Relaxed structures: La3Pt4

In La3Pt4, one La atom in 12 was replaced by Ca, Y or Lu. All runs used one cell of 28 atoms, in which the atoms and the lattice relaxed.

La3Pt4 (R-3), relaxed in r2SCAN:
{"group": "R-3", "cell": {"a": 13.94, "c": 5.825}, "sites": [["La", "18f", 0.0419, 0.8334, 0.2413], ["Pt", "3a", 0, 0, 0], ["Pt", "3b", 0, 0, 0.5], ["Pt", "18f", 0.0543, 0.609, 0.3875]]}

La3Pt4 (R-3), relaxed in PBEsol:
{"group": "R-3", "cell": {"a": 13.732, "c": 5.769}, "sites": [["La", "18f", 0.0433, 0.8339, 0.2409], ["Pt", "3a", 0, 0, 0], ["Pt", "3b", 0, 0, 0.5], ["Pt", "18f", 0.0552, 0.6095, 0.3893]]}

Ca substituting for La in La3Pt4 (R-3), 1 in 12, relaxed in r2SCAN:
28
Lattice="6.9562 -4.0266 3.8703 -6.9408 -3.9932 3.8771 0.0212 -8.025 -3.8791" pbc="T T T"
Pt 0.041 -8.038 -0.941
Pt 2.348 -10.691 0.326
Pt -3.475 -8.698 0.307
Pt 1.147 -4.659 0.318
La -0.846 -10.536 0.526
Ca 2.616 -7.517 0.549
La -1.723 -6.025 0.525
La 4.386 -12.521 1.405
La -6.063 -9.545 1.431
La 1.755 -1.992 1.419
Pt -3.443 -11.33 1.615
Pt 4.61 -9.358 1.622
Pt -1.134 -3.349 1.615
Pt 0.016 -8.021 1.908
Pt -4.597 -6.665 2.248
Pt 1.161 -12.701 2.256
Pt 3.52 -4.689 2.26
La -1.713 -14.025 2.469
La 6.091 -6.548 2.451
La -4.328 -3.493 2.476
La 1.762 -10.002 3.312
La -2.607 -8.561 3.334
La 0.908 -5.532 3.319
Pt -1.131 -11.379 3.551
Pt 3.495 -7.334 3.555
Pt -2.311 -5.361 3.552
Pt 0.005 -8.02 4.828
Pt 0.018 -8.033 7.733

Ca substituting for La in La3Pt4 (R-3), 1 in 12, relaxed in PBEsol:
28
Lattice="6.8528 -3.9652 3.8314 -6.8412 -3.9361 3.8406 0.0193 -7.9073 -3.8423" pbc="T T T"
Pt 0.038 -7.921 -0.941
Pt 2.302 -10.532 0.33
Pt -3.421 -8.568 0.316
Pt 1.13 -4.601 0.324
La -0.825 -10.388 0.523
Ca 2.579 -7.391 0.545
La -1.713 -5.941 0.519
La 4.311 -12.357 1.389
La -5.993 -9.39 1.413
La 1.747 -1.96 1.4
Pt -3.404 -11.172 1.59
Pt 4.549 -9.226 1.593
Pt -1.117 -3.29 1.591
Pt 0.011 -7.901 1.892
Pt 1.141 -12.521 2.242
Pt -4.54 -6.565 2.236
Pt 3.475 -4.618 2.245
La -1.709 -13.824 2.447
La 6.014 -6.459 2.427
La -4.267 -3.429 2.456
La 1.749 -9.848 3.28
La -2.574 -8.448 3.298
La 0.878 -5.436 3.285
Pt -1.113 -11.202 3.505
Pt 3.438 -7.228 3.517
Pt -2.268 -5.288 3.506
Pt -0.001 -7.899 4.782
Pt 0.011 -7.914 7.661

Y substituting for La in La3Pt4 (R-3), 1 in 12, relaxed in r2SCAN:
28
Lattice="6.9323 -4.0097 3.8842 -6.9358 -4.0176 3.8823 -0.0051 -8.0145 -3.8701" pbc="T T T"
Pt 0.086 -8.009 -0.94
Pt -6.931 -12.032 0.019
Pt 2.314 -10.607 0.336
Pt -3.478 -8.724 0.307
Pt 1.167 -4.764 0.355
La -0.888 -10.51 0.539
La -1.725 -6.038 0.535
Y 2.619 -7.509 0.566
La 4.331 -12.511 1.406
La -6.069 -9.526 1.435
La 1.738 -2.024 1.405
Pt 4.563 -9.34 1.632
Pt -1.145 -3.369 1.606
Pt -3.504 -11.338 1.693
Pt 0.075 -8.006 1.915
Pt 3.462 -4.735 2.24
Pt 1.102 -12.66 2.274
Pt -4.613 -6.687 2.267
La -1.758 -14.035 2.497
La 6.053 -6.519 2.475
La -4.336 -3.497 2.474
La 1.737 -10.014 3.347
La -2.596 -8.545 3.338
La 0.859 -5.508 3.353
Pt 3.441 -7.346 3.534
Pt -1.215 -11.378 3.581
Pt -2.35 -5.346 3.575
Pt 0.001 -8.02 4.85

Y substituting for La in La3Pt4 (R-3), 1 in 12, relaxed in PBEsol:
28
Lattice="6.83 -3.9499 3.8473 -6.8351 -3.9602 3.8457 -0.0064 -7.8969 -3.8327" pbc="T T T"
Pt 0.091 -7.889 -0.934
Pt -6.827 -11.857 0.02
Pt 2.264 -10.455 0.344
Pt -3.428 -8.593 0.316
Pt 1.142 -4.703 0.357
La -0.87 -10.361 0.538
La -1.717 -5.96 0.533
Y 2.591 -7.384 0.564
La 4.268 -12.344 1.394
La -6.002 -9.37 1.415
La 1.729 -1.996 1.388
Pt 4.508 -9.213 1.609
Pt -1.13 -3.312 1.582
Pt -3.47 -11.183 1.661
Pt 0.078 -7.885 1.902
Pt 3.419 -4.656 2.23
Pt 1.084 -12.484 2.261
Pt -4.558 -6.586 2.257
La -1.751 -13.838 2.474
La 5.976 -6.432 2.454
La -4.271 -3.428 2.453
La 1.725 -9.866 3.318
La -2.558 -8.429 3.304
La 0.832 -5.41 3.32
Pt -1.196 -11.203 3.535
Pt 3.38 -7.241 3.498
Pt -2.308 -5.272 3.53
Pt 0.003 -7.901 4.804

Lu substituting for La in La3Pt4 (R-3), 1 in 12, relaxed in r2SCAN:
28
Lattice="6.9118 -4.0024 3.8858 -6.9116 -4.0117 3.876 -0.0081 -8.0066 -3.8731" pbc="T T T"
Pt 0.139 -7.996 -0.934
Pt -6.896 -12.019 0.012
Pt 2.288 -10.547 0.338
Pt -3.472 -8.719 0.296
Pt 1.184 -4.827 0.367
La -0.9 -10.486 0.529
La -1.717 -6.045 0.531
Lu 2.618 -7.501 0.565
La 4.323 -12.474 1.402
La -6.058 -9.512 1.429
La 1.732 -2.044 1.398
Pt 4.532 -9.307 1.628
Pt -1.144 -3.371 1.596
Pt -3.521 -11.332 1.716
Pt 0.118 -7.984 1.896
Pt 3.464 -4.727 2.243
Pt 1.089 -12.634 2.267
Pt -4.6 -6.689 2.262
La -1.757 -14.016 2.489
La 6.031 -6.507 2.478
La -4.315 -3.485 2.464
La 1.729 -9.998 3.343
La -2.58 -8.545 3.33
La 0.857 -5.494 3.353
Pt 3.411 -7.341 3.504
Pt -1.243 -11.36 3.58
Pt -2.348 -5.335 3.574
Pt 0.009 -8.004 4.846

Lu substituting for La in La3Pt4 (R-3), 1 in 12, relaxed in PBEsol:
28
Lattice="6.8122 -3.9461 3.8499 -6.8123 -3.955 3.8409 -0.0076 -7.8889 -3.8329" pbc="T T T"
Pt 0.152 -7.875 -0.926
Pt -6.79 -11.844 0.018
Pt 2.241 -10.402 0.348
Pt -3.425 -8.591 0.307
Pt 1.154 -4.765 0.368
La -0.882 -10.335 0.531
La -1.708 -5.97 0.532
Lu 2.601 -7.374 0.571
La 4.267 -12.313 1.393
La -5.995 -9.353 1.411
La 1.722 -2.02 1.381
Pt 4.482 -9.188 1.61
Pt -1.13 -3.318 1.572
Pt -3.492 -11.179 1.684
Pt 0.125 -7.864 1.888
Pt 3.419 -4.654 2.231
Pt 1.072 -12.46 2.259
Pt -4.547 -6.588 2.256
La -4.25 -3.417 2.445
La -1.748 -13.823 2.472
La 5.955 -6.422 2.458
La 1.72 -9.855 3.317
La -2.539 -8.428 3.297
La 0.83 -5.394 3.324
Pt -1.22 -11.188 3.535
Pt 3.354 -7.239 3.476
Pt -2.306 -5.262 3.533
Pt 0.013 -7.887 4.802
